Relaxed structures: Y8AuGe5

In Y8AuGe5, one Ge atom in 10 (site 1 of 2) was replaced by Ga or As. All runs used one cell of 28 atoms, in which the atoms and the lattice relaxed.

Y8AuGe5 (I-4), relaxed in HSE06:
{"group": "I-4", "cell": {"a": 8.828, "c": 8.919}, "sites": [["Au", "2a", 0, 0, 0], ["Ge", "2d", 0, 0.5, 0.75], ["Ge", "8g", 0.1286, 0.7482, 0.3737], ["Y", "8g", 0.0661, 0.682, 0.0585], ["Y", "8g", 0.0675, 0.813, 0.6853]]}

Y8AuGe5 (I-4), relaxed in HISS:
{"group": "I-4", "cell": {"a": 8.822, "c": 8.915}, "sites": [["Au", "2a", 0, 0, 0], ["Ge", "2d", 0, 0.5, 0.75], ["Ge", "8g", 0.1291, 0.7478, 0.374], ["Y", "8g", 0.0666, 0.6819, 0.0588], ["Y", "8g", 0.067, 0.8128, 0.6852]]}

Ga substituting for Ge (site 1 of 2) in Y8AuGe5 (I-4), 1 in 10, relaxed in r2SCAN:
{"group": "P-4", "cell": {"a": 8.831, "c": 8.924}, "sites": [["Au", "2g", 0, 0.5, 0.2486], ["Ga", "1d", 0.5, 0.5, 0.5], ["Ge", "1a", 0, 0, 0], ["Ge", "4h", 0.129, 0.2479, 0.6238], ["Ge", "4h", 0.2511, 0.6283, 0.8767], ["Y", "4h", 0.0665, 0.1819, 0.3086], ["Y", "4h", 0.0677, 0.3126, 0.9351], ["Y", "4h", 0.1859, 0.5679, 0.5639], ["Y", "4h", 0.3181, 0.5662, 0.1914]]}

Ga substituting for Ge (site 1 of 2) in Y8AuGe5 (I-4), 1 in 10, relaxed in PBEsol:
{"group": "P-4", "cell": {"a": 8.73, "c": 8.805}, "sites": [["Au", "2g", 0, 0.5, 0.2484], ["Ga", "1d", 0.5, 0.5, 0.5], ["Ge", "1a", 0, 0, 0], ["Ge", "4h", 0.1285, 0.2492, 0.6229], ["Ge", "4h", 0.2502, 0.627, 0.8769], ["Y", "4h", 0.0666, 0.1805, 0.3065], ["Y", "4h", 0.0697, 0.3142, 0.9361], ["Y", "4h", 0.1834, 0.5703, 0.5624], ["Y", "4h", 0.3195, 0.567, 0.1923]]}

Ga substituting for Ge (site 1 of 2) in Y8AuGe5 (I-4), 1 in 10, relaxed in HSE06:
{"group": "P-4", "cell": {"a": 8.834, "c": 8.94}, "sites": [["Au", "2g", 0, 0.5, 0.2482], ["Ga", "1d", 0.5, 0.5, 0.5], ["Ge", "1a", 0, 0, 0], ["Ge", "4h", 0.1297, 0.2471, 0.6237], ["Ge", "4h", 0.2519, 0.6295, 0.8768], ["Y", "4h", 0.0666, 0.1814, 0.3085], ["Y", "4h", 0.0676, 0.3122, 0.9339], ["Y", "4h", 0.1862, 0.568, 0.5652], ["Y", "4h", 0.3182, 0.5665, 0.1914]]}

Ga substituting for Ge (site 1 of 2) in Y8AuGe5 (I-4), 1 in 10, relaxed in HISS:
{"group": "P-4", "cell": {"a": 8.828, "c": 8.937}, "sites": [["Au", "2g", 0, 0.5, 0.2481], ["Ga", "1d", 0.5, 0.5, 0.5], ["Ge", "1a", 0, 0, 0], ["Ge", "4h", 0.1301, 0.2465, 0.624], ["Ge", "4h", 0.2523, 0.63, 0.8766], ["Y", "4h", 0.0671, 0.1812, 0.3088], ["Y", "4h", 0.0672, 0.3119, 0.9338], ["Y", "4h", 0.1867, 0.5674, 0.5654], ["Y", "4h", 0.3183, 0.5668, 0.1913]]}

As substituting for Ge (site 1 of 2) in Y8AuGe5 (I-4), 1 in 10, relaxed in r2SCAN:
{"group": "P-4", "cell": {"a": 8.814, "c": 8.907}, "sites": [["As", "1d", 0.5, 0.5, 0.5], ["Au", "2g", 0, 0.5, 0.2501], ["Ge", "1a", 0, 0, 0], ["Ge", "4h", 0.127, 0.2507, 0.6233], ["Ge", "4h", 0.2517, 0.6267, 0.8745], ["Y", "4h", 0.0649, 0.1832, 0.3081], ["Y", "4h", 0.0667, 0.3137, 0.9366], ["Y", "4h", 0.1859, 0.5684, 0.5631], ["Y", "4h", 0.3163, 0.5666, 0.1895]]}

As substituting for Ge (site 1 of 2) in Y8AuGe5 (I-4), 1 in 10, relaxed in PBEsol:
{"group": "P-4", "cell": {"a": 8.713, "c": 8.791}, "sites": [["As", "1d", 0.5, 0.5, 0.5], ["Au", "2g", 0, 0.5, 0.2504], ["Ge", "1a", 0, 0, 0], ["Ge", "4h", 0.1263, 0.2511, 0.6225], ["Ge", "4h", 0.2506, 0.6261, 0.876], ["Y", "4h", 0.0657, 0.1813, 0.3063], ["Y", "4h", 0.0693, 0.3149, 0.9373], ["Y", "4h", 0.1852, 0.5703, 0.5628], ["Y", "4h", 0.3182, 0.5666, 0.1923]]}

As substituting for Ge (site 1 of 2) in Y8AuGe5 (I-4), 1 in 10, relaxed in HSE06:
{"group": "P-4", "cell": {"a": 8.815, "c": 8.914}, "sites": [["As", "1d", 0.5, 0.5, 0.5], ["Au", "2g", 0, 0.5, 0.2506], ["Ge", "1a", 0, 0, 0], ["Ge", "4h", 0.1278, 0.2502, 0.6233], ["Ge", "4h", 0.2521, 0.6273, 0.8745], ["Y", "4h", 0.0653, 0.1828, 0.308], ["Y", "4h", 0.0667, 0.3135, 0.936], ["Y", "4h", 0.1862, 0.5682, 0.5637], ["Y", "4h", 0.3167, 0.5668, 0.1896]]}

As substituting for Ge (site 1 of 2) in Y8AuGe5 (I-4), 1 in 10, relaxed in HISS:
{"group": "P-4", "cell": {"a": 8.81, "c": 8.912}, "sites": [["As", "1d", 0.5, 0.5, 0.5], ["Au", "2g", 0, 0.5, 0.2507], ["Ge", "1a", 0, 0, 0], ["Ge", "4h", 0.1282, 0.2498, 0.6236], ["Ge", "4h", 0.2526, 0.6277, 0.874], ["Y", "4h", 0.0657, 0.1828, 0.3084], ["Y", "4h", 0.066, 0.3133, 0.936], ["Y", "4h", 0.1862, 0.5677, 0.5636], ["Y", "4h", 0.3166, 0.5674, 0.1889]]}
